Relaxed structures: Sr2RuNbO6

Biaxial strain was applied to Sr2RuNbO6 in the (001) plane. Positive strain is tensile. Indices refer to the conventional cell of the ordered crystal (P4/mmm). The atoms and the rest of the lattice relaxed, so that the only stress is the imposed one.

Sr2RuNbO6 (P4/mmm), +1% biaxial strain in the (001) plane, spin-polarized, relaxed in PBE (VASP):
{"group": "P4/mmm", "cell": {"a": 4.073, "c": 7.938}, "sites": [["Nb", "1b", 0, 0, 0.5], ["O", "2e", 0, 0.5, 0.5], ["O", "2f", 0, 0.5, 0], ["O", "2g", 0, 0, 0.2548], ["Ru", "1a", 0, 0, 0], ["Sr", "2h", 0.5, 0.5, 0.2276]]}

Sr2RuNbO6 (P4/mmm), +2% biaxial strain in the (001) plane, spin-polarized, relaxed in PBE (VASP):
{"group": "P4/mmm", "cell": {"a": 4.113, "c": 7.905}, "sites": [["Nb", "1b", 0, 0, 0.5], ["O", "2e", 0, 0.5, 0.5], ["O", "2f", 0, 0.5, 0], ["O", "2g", 0, 0, 0.2548], ["Ru", "1a", 0, 0, 0], ["Sr", "2h", 0.5, 0.5, 0.2281]]}

Sr2RuNbO6 (P4/mmm), +3% biaxial strain in the (001) plane, spin-polarized, relaxed in PBE (VASP):
{"group": "P4/mmm", "cell": {"a": 4.154, "c": 7.875}, "sites": [["Nb", "1b", 0, 0, 0.5], ["O", "2e", 0, 0.5, 0.5], ["O", "2f", 0, 0.5, 0], ["O", "2g", 0, 0, 0.2548], ["Ru", "1a", 0, 0, 0], ["Sr", "2h", 0.5, 0.5, 0.2285]]}

Sr2RuNbO6 (P4/mmm), +3% biaxial strain in the (001) plane, other dimensions held, spin-polarized, relaxed in PBE (VASP):
{"group": "P4/mmm", "cell": {"a": 4.154, "c": 7.973}, "sites": [["Nb", "1b", 0, 0, 0.5], ["O", "2e", 0, 0.5, 0.5], ["O", "2f", 0, 0.5, 0], ["O", "2g", 0, 0, 0.2555], ["Ru", "1a", 0, 0, 0], ["Sr", "2h", 0.5, 0.5, 0.2273]]}
